Relaxed structures: MgBi2O5

In MgBi2O5, every Bi atom was replaced by As, Sn or Sb. Each began in the structure of MgBi2O5, and the atoms and the lattice relaxed within its symmetry.

MgSn2O5 (Cmcm), held on the lattice of MgBi2O5, relaxed in PBEsol (VASP):
{"group": "Cmcm", "cell": {"a": 4.263, "b": 10.736, "c": 10.838}, "sites": [["Mg", "4c", 0, 0.1807, 0.75], ["O", "4c", 0, 0.2194, 0.25], ["O", "8f", 0, 0.049, 0.6105], ["O", "8f", 0, 0.2999, 0.5621], ["Sn", "8f", 0, 0.138, 0.0638]]}
